Relaxed structures: YSc3InN5

In YSc3InN5, one N atom in 20 (site 5 of 5) was replaced by O or S. All runs used one cell of 40 atoms, in which the atoms and the lattice relaxed.

YSc3InN5 (R3m), relaxed in PBE:
{"group": "R3m", "cell": {"a": 3.286, "c": 39.887}, "sites": [["In", "3a", 0, 0, 0.2008], ["N", "3a", 0, 0, 0.1028], ["N", "3a", 0, 0, 0.2988], ["N", "3a", 0, 0, 0.4995], ["N", "3a", 0, 0, 0.6968], ["N", "3a", 0, 0, 0.9021], ["Sc", "3a", 0, 0, 0.5997], ["Sc", "3a", 0, 0, 0.802], ["Sc", "3a", 0, 0, 0.9977], ["Y", "3a", 0, 0, 0.3998]]}

O substituting for N (site 5 of 5) in YSc3InN5 (R3m), 1 in 20, relaxed in PBE:
{"group": "R3m", "cell": {"a": 6.561, "c": 39.925}, "sites": [["In", "3a", 0, 0, 0.2006], ["In", "9b", 0.0014, 0.5007, 0.2004], ["N", "3a", 0, 0, 0.103], ["N", "3a", 0, 0, 0.4998], ["N", "3a", 0, 0, 0.6959], ["N", "3a", 0, 0, 0.9029], ["N", "9b", 0.0004, 0.5002, 0.5], ["N", "9b", 0.0019, 0.501, 0.9026], ["N", "9b", 0.1668, 0.3336, 0.6319], ["N", "9b", 0.1668, 0.3337, 0.4363], ["N", "9b", 0.1675, 0.3351, 0.0294], ["O", "3a", 0, 0, 0.2986], ["Sc", "3a", 0, 0, 0.6001], ["Sc", "3a", 0, 0, 0.8016], ["Sc", "3a", 0, 0, 0.998], ["Sc", "9b", 0.0067, 0.5034, 0.5993], ["Sc", "9b", 0.1667, 0.3334, 0.1349], ["Sc", "9b", 0.1693, 0.3386, 0.3319], ["Y", "3a", 0, 0, 0.3996], ["Y", "9b", 0.167, 0.3339, 0.7332]]}

O substituting for N (site 5 of 5) in YSc3InN5 (R3m), 1 in 20, relaxed in r2SCAN:
{"group": "R3m", "cell": {"a": 6.529, "c": 39.76}, "sites": [["In", "3a", 0, 0, 0.7994], ["In", "9b", 0.1673, 0.3346, 0.1329], ["N", "3a", 0, 0, 0.0975], ["N", "3a", 0, 0, 0.3041], ["N", "3a", 0, 0, 0.4997], ["N", "3a", 0, 0, 0.8969], ["N", "9b", 0.0003, 0.5001, 0.7016], ["N", "9b", 0.0003, 0.5002, 0.8968], ["N", "9b", 0.0018, 0.5009, 0.304], ["N", "9b", 0.1669, 0.3337, 0.8329], ["N", "9b", 0.1676, 0.3353, 0.4311], ["O", "3a", 0, 0, 0.7015], ["Sc", "3a", 0, 0, 0.0021], ["Sc", "3a", 0, 0, 0.1982], ["Sc", "3a", 0, 0, 0.4001], ["Sc", "9b", 0, 0.5, 0.1982], ["Sc", "9b", 0.0051, 0.5026, 0.0016], ["Sc", "9b", 0.1699, 0.3397, 0.7342], ["Y", "3a", 0, 0, 0.6003], ["Y", "9b", 0.0006, 0.5003, 0.6]]}

S substituting for N (site 5 of 5) in YSc3InN5 (R3m), 1 in 20, relaxed in PBE:
{"group": "R3m", "cell": {"a": 6.62, "c": 40.235}, "sites": [["In", "3a", 0, 0, 0.2006], ["In", "9b", 0.0048, 0.5024, 0.1994], ["N", "3a", 0, 0, 0.1034], ["N", "3a", 0, 0, 0.4989], ["N", "3a", 0, 0, 0.6976], ["N", "3a", 0, 0, 0.9012], ["N", "9b", 0.0004, 0.5002, 0.4997], ["N", "9b", 0.0015, 0.5007, 0.6974], ["N", "9b", 0.1667, 0.3334, 0.6318], ["N", "9b", 0.1668, 0.3335, 0.4366], ["N", "9b", 0.1673, 0.3347, 0.2347], ["S", "3a", 0, 0, 0.2988], ["Sc", "3a", 0, 0, 0.6002], ["Sc", "3a", 0, 0, 0.8017], ["Sc", "3a", 0, 0, 0.9983], ["Sc", "9b", 0.0195, 0.5098, 0.5973], ["Sc", "9b", 0.1667, 0.3335, 0.1349], ["Sc", "9b", 0.1759, 0.3518, 0.3338], ["Y", "3a", 0, 0, 0.3998], ["Y", "9b", 0.1679, 0.3357, 0.7342]]}

S substituting for N (site 5 of 5) in YSc3InN5 (R3m), 1 in 20, relaxed in r2SCAN:
{"group": "R3m", "cell": {"a": 6.589, "c": 40.079}, "sites": [["In", "3a", 0, 0, 0.2006], ["In", "9b", 0.0047, 0.5023, 0.1994], ["N", "3a", 0, 0, 0.1036], ["N", "3a", 0, 0, 0.4994], ["N", "3a", 0, 0, 0.6976], ["N", "3a", 0, 0, 0.9008], ["N", "9b", 0.0003, 0.5002, 0.5001], ["N", "9b", 0.0014, 0.5007, 0.6974], ["N", "9b", 0.1667, 0.3335, 0.6317], ["N", "9b", 0.1667, 0.3335, 0.4368], ["N", "9b", 0.1673, 0.3346, 0.2343], ["S", "3a", 0, 0, 0.2987], ["Sc", "3a", 0, 0, 0.6], ["Sc", "3a", 0, 0, 0.8019], ["Sc", "3a", 0, 0, 0.9981], ["Sc", "9b", 0.0194, 0.5097, 0.5971], ["Sc", "9b", 0.1667, 0.3334, 0.1351], ["Sc", "9b", 0.1759, 0.3518, 0.3337], ["Y", "3a", 0, 0, 0.3998], ["Y", "9b", 0.1679, 0.3358, 0.7343]]}
